Relaxed structures: Hf3Pt

In Hf3Pt at 5 GPa, every Pt atom was replaced by Ni, Pd or Ir. Each began in the structure of Hf3Pt, and the atoms and the lattice relaxed at 5 GPa within its symmetry.

Hf3Ni (P63/mmc), at 5 GPa, relaxed in PBEsol (GPAW):
{"group": "P6_3/mmc", "cell": {"a": 5.83, "c": 4.81}, "sites": [["Hf", "6h", 0.1727, 0.3453, 0.25], ["Ni", "2d", "1/3", "2/3", 0.75]]}

Hf3Pd (P63/mmc), at 5 GPa, relaxed in PBEsol (GPAW):
{"group": "P6_3/mmc", "cell": {"a": 5.904, "c": 4.966}, "sites": [["Hf", "6h", 0.1707, 0.3414, 0.25], ["Pd", "2d", "1/3", "2/3", 0.75]]}

Hf3Ir (P63/mmc), at 5 GPa, relaxed in PBEsol (GPAW):
{"group": "P6_3/mmc", "cell": {"a": 5.869, "c": 4.934}, "sites": [["Hf", "6h", 0.1728, 0.3456, 0.25], ["Ir", "2d", "1/3", "2/3", 0.75]]}
